Relaxed structures: Ta2Nb2VN5

In Ta2Nb2VN5, every V atom was replaced by Ti or Cr. Each began in the structure of Ta2Nb2VN5, and the atoms and the lattice relaxed within its symmetry.

Ta2Nb2TiN5 (C2/m), unstable to distortion according to a learned potential, relaxed in PBEsol (VASP):
{"group": "C2/m", "cell": {"a": 10.155, "b": 3.06, "c": 7.635, "beta": 119.83}, "sites": [["N", "2c", 0, 0, 0.5], ["N", "4i", 0.1029, 0.5, 0.9163], ["N", "4i", 0.2054, 0, 0.2936], ["Nb", "4i", 0.0988, 0.5, 0.388], ["Ta", "4i", 0.1887, 0, 0.7959], ["Ti", "2a", 0, 0, 0]]}
